Relaxed structures: Ca3WO6

Hydrostatic pressure was applied to Ca3WO6. The atoms and the lattice relaxed at each pressure.

Ca3WO6 (P21/c), at 1.5 GPa, relaxed in HSE06 (VASP):
{"group": "P2_1/c", "cell": {"a": 5.523, "b": 5.802, "c": 9.688, "beta": 124.5}, "sites": [["Ca", "2a", 0, 0, 0], ["Ca", "4e", 0.2269, 0.5575, 0.2432], ["O", "4e", 0.167, 0.6755, 0.95], ["O", "4e", 0.2612, 0.2257, 0.9281], ["O", "4e", 0.3909, 0.5545, 0.7758], ["W", "2d", 0.5, 0, 0.5]]}

Ca3WO6 (P21/c), at 1.5 GPa, relaxed in PBEsol (VASP):
{"group": "P2_1/c", "cell": {"a": 5.49, "b": 5.788, "c": 9.625, "beta": 124.44}, "sites": [["Ca", "2a", 0, 0, 0], ["Ca", "4e", 0.2257, 0.5597, 0.243], ["O", "4e", 0.1625, 0.676, 0.9487], ["O", "4e", 0.259, 0.2233, 0.9266], ["O", "4e", 0.392, 0.5556, 0.7739], ["W", "2d", 0.5, 0, 0.5]]}

Ca3WO6 (P21/c), at 1.5 GPa, relaxed in r2SCAN (VASP):
{"group": "P2_1/c", "cell": {"a": 5.524, "b": 5.817, "c": 9.675, "beta": 124.46}, "sites": [["Ca", "2a", 0, 0, 0], ["Ca", "4e", 0.2266, 0.5598, 0.2437], ["O", "4e", 0.1646, 0.6756, 0.9491], ["O", "4e", 0.2611, 0.2242, 0.9281], ["O", "4e", 0.3911, 0.5541, 0.7746], ["W", "2d", 0.5, 0, 0.5]]}

Ca3WO6 (P21/c), at 3 GPa, relaxed in HSE06 (VASP):
{"group": "P2_1/c", "cell": {"a": 5.503, "b": 5.786, "c": 9.646, "beta": 124.49}, "sites": [["Ca", "2a", 0, 0, 0], ["Ca", "4e", 0.2271, 0.5584, 0.2436], ["O", "4e", 0.1657, 0.6754, 0.9495], ["O", "4e", 0.2616, 0.2248, 0.9283], ["O", "4e", 0.391, 0.5542, 0.7752], ["W", "2d", 0.5, 0, 0.5]]}

Ca3WO6 (P21/c), at 3 GPa, relaxed in PBEsol (VASP):
{"group": "P2_1/c", "cell": {"a": 5.469, "b": 5.772, "c": 9.582, "beta": 124.43}, "sites": [["Ca", "2a", 0, 0, 0], ["Ca", "4e", 0.2258, 0.5606, 0.2434], ["O", "4e", 0.1612, 0.6759, 0.9482], ["O", "4e", 0.2595, 0.2224, 0.9267], ["O", "4e", 0.3922, 0.5553, 0.7733], ["W", "2d", 0.5, 0, 0.5]]}

Ca3WO6 (P21/c), at 3 GPa, relaxed in r2SCAN (VASP):
{"group": "P2_1/c", "cell": {"a": 5.503, "b": 5.801, "c": 9.633, "beta": 124.44}, "sites": [["Ca", "2a", 0, 0, 0], ["Ca", "4e", 0.2266, 0.5606, 0.244], ["O", "4e", 0.1633, 0.6755, 0.9486], ["O", "4e", 0.2615, 0.2233, 0.9283], ["O", "4e", 0.3913, 0.5539, 0.774], ["W", "2d", 0.5, 0, 0.5]]}

Ca3WO6 (P21/c), at 4.5 GPa, relaxed in HSE06 (VASP):
{"group": "P2_1/c", "cell": {"a": 5.483, "b": 5.77, "c": 9.605, "beta": 124.48}, "sites": [["Ca", "2a", 0, 0, 0], ["Ca", "4e", 0.2272, 0.5592, 0.2439], ["O", "4e", 0.1645, 0.6753, 0.949], ["O", "4e", 0.2619, 0.2239, 0.9284], ["O", "4e", 0.3911, 0.554, 0.7747], ["W", "2d", 0.5, 0, 0.5]]}

Ca3WO6 (P21/c), at 4.5 GPa, relaxed in PBEsol (VASP):
{"group": "P2_1/c", "cell": {"a": 5.45, "b": 5.756, "c": 9.541, "beta": 124.41}, "sites": [["Ca", "2a", 0, 0, 0], ["Ca", "4e", 0.2259, 0.5614, 0.2437], ["O", "4e", 0.16, 0.6758, 0.9477], ["O", "4e", 0.2599, 0.2215, 0.9269], ["O", "4e", 0.3923, 0.5551, 0.7728], ["W", "2d", 0.5, 0, 0.5]]}

Ca3WO6 (P21/c), at 4.5 GPa, relaxed in r2SCAN (VASP):
{"group": "P2_1/c", "cell": {"a": 5.484, "b": 5.786, "c": 9.593, "beta": 124.42}, "sites": [["Ca", "2a", 0, 0, 0], ["Ca", "4e", 0.2267, 0.5614, 0.2443], ["O", "4e", 0.1621, 0.6754, 0.9482], ["O", "4e", 0.2619, 0.2225, 0.9284], ["O", "4e", 0.3914, 0.5537, 0.7735], ["W", "2d", 0.5, 0, 0.5]]}
